Relaxed structures: InGa5As5Sb

One point defect at a time was put into InGa5As5Sb: As-on-Ga antisite (site 5 of 5); Sb-on-Ga antisite (site 5 of 5). The perfect cell has 36 atoms. Its lattice was held, and the atoms relaxed.

InGa5As5Sb (P3m1), relaxed in r2SCAN (VASP):
{"group": "P3m1", "cell": {"a": 4.102, "c": 20.374}, "sites": [["As", "1b", "1/3", "2/3", 0.4566], ["As", "1b", "1/3", "2/3", 0.7957], ["As", "1c", "2/3", "1/3", 0.2963], ["As", "1c", "2/3", "1/3", 0.616], ["As", "1c", "2/3", "1/3", 0.956], ["Ga", "1b", "1/3", "2/3", 0.3355], ["Ga", "1b", "1/3", "2/3", 0.9946], ["Ga", "1c", "2/3", "1/3", 0.1761], ["Ga", "1c", "2/3", "1/3", 0.4956], ["Ga", "1c", "2/3", "1/3", 0.8344], ["In", "1b", "1/3", "2/3", 0.6658], ["Sb", "1b", "1/3", "2/3", 0.1254]]}

A neutral As-on-Ga antisite (site 5 of 5) in InGa5As5Sb (P3m1), 36-atom cell, relaxed in r2SCAN (VASP):
{"group": "P31m", "cell": {"a": 7.105, "c": 20.374}, "sites": [["As", "1a", 0, 0, 0.0397], ["As", "1a", 0, 0, 0.1673], ["As", "1a", 0, 0, 0.3822], ["As", "1a", 0, 0, 0.7044], ["As", "2b", "1/3", "2/3", 0.043], ["As", "2b", "1/3", "2/3", 0.3857], ["As", "2b", "1/3", "2/3", 0.7035], ["As", "3c", 0, 0.3323, 0.5437], ["As", "3c", 0, 0.3552, 0.206], ["Ga", "1a", 0, 0, 0.5032], ["Ga", "1a", 0, 0, 0.8246], ["Ga", "2b", "1/3", "2/3", 0.1638], ["Ga", "2b", "1/3", "2/3", 0.5057], ["Ga", "2b", "1/3", "2/3", 0.8237], ["Ga", "3c", 0, 0.3325, 0.6649], ["Ga", "3c", 0, 0.3357, 0.0043], ["In", "3c", 0, 0.3372, 0.3351], ["Sb", "3c", 0, 0.3341, 0.874]]}

A neutral As-on-Ga antisite (site 5 of 5) in InGa5As5Sb (P3m1), 36-atom cell, relaxed in LDA (VASP):
{"group": "P31m", "cell": {"a": 7.028, "c": 20.133}, "sites": [["As", "1a", 0, 0, 0.0389], ["As", "1a", 0, 0, 0.1674], ["As", "1a", 0, 0, 0.3823], ["As", "1a", 0, 0, 0.7042], ["As", "2b", "1/3", "2/3", 0.0429], ["As", "2b", "1/3", "2/3", 0.3858], ["As", "2b", "1/3", "2/3", 0.703], ["As", "3c", 0, 0.3322, 0.5435], ["As", "3c", 0, 0.3546, 0.2062], ["Ga", "1a", 0, 0, 0.5033], ["Ga", "1a", 0, 0, 0.8244], ["Ga", "2b", "1/3", "2/3", 0.164], ["Ga", "2b", "1/3", "2/3", 0.506], ["Ga", "2b", "1/3", "2/3", 0.823], ["Ga", "3c", 0, 0.3324, 0.6648], ["Ga", "3c", 0, 0.3356, 0.0047], ["In", "3c", 0, 0.3372, 0.3351], ["Sb", "3c", 0, 0.3345, 0.8745]]}

A neutral Sb-on-Ga antisite (site 5 of 5) in InGa5As5Sb (P3m1), 36-atom cell, spin-polarized, relaxed in r2SCAN (VASP):
{"group": "P31m", "cell": {"a": 7.105, "c": 20.374}, "sites": [["As", "1a", 0, 0, 0.0353], ["As", "1a", 0, 0, 0.3811], ["As", "1a", 0, 0, 0.7048], ["As", "2b", "1/3", "2/3", 0.0418], ["As", "2b", "1/3", "2/3", 0.3876], ["As", "2b", "1/3", "2/3", 0.7031], ["As", "3c", 0, 0.3314, 0.5441], ["As", "3c", 0, 0.375, 0.2079], ["Ga", "1a", 0, 0, 0.5028], ["Ga", "1a", 0, 0, 0.825], ["Ga", "2b", "1/3", "2/3", 0.1621], ["Ga", "2b", "1/3", "2/3", 0.5073], ["Ga", "2b", "1/3", "2/3", 0.8232], ["Ga", "3c", 0, 0.3317, 0.6652], ["Ga", "3c", 0, 0.3374, 0.0024], ["In", "3c", 0, 0.3404, 0.3366], ["Sb", "1a", 0, 0, 0.1696], ["Sb", "3c", 0, 0.3349, 0.8728]]}

A neutral Sb-on-Ga antisite (site 5 of 5) in InGa5As5Sb (P3m1), 36-atom cell, spin-polarized, relaxed in LDA (VASP):
{"group": "P31m", "cell": {"a": 7.028, "c": 20.133}, "sites": [["As", "1a", 0, 0, 0.0344], ["As", "1a", 0, 0, 0.382], ["As", "1a", 0, 0, 0.7041], ["As", "2b", "1/3", "2/3", 0.0415], ["As", "2b", "1/3", "2/3", 0.3885], ["As", "2b", "1/3", "2/3", 0.7018], ["As", "3c", 0, 0.3311, 0.5438], ["As", "3c", 0, 0.3728, 0.2086], ["Ga", "1a", 0, 0, 0.5041], ["Ga", "1a", 0, 0, 0.8242], ["Ga", "2b", "1/3", "2/3", 0.1619], ["Ga", "2b", "1/3", "2/3", 0.5089], ["Ga", "2b", "1/3", "2/3", 0.8218], ["Ga", "3c", 0, 0.3314, 0.6651], ["Ga", "3c", 0, 0.3379, 0.0021], ["In", "3c", 0, 0.34, 0.3376], ["Sb", "1a", 0, 0, 0.1693], ["Sb", "3c", 0, 0.3353, 0.8725]]}
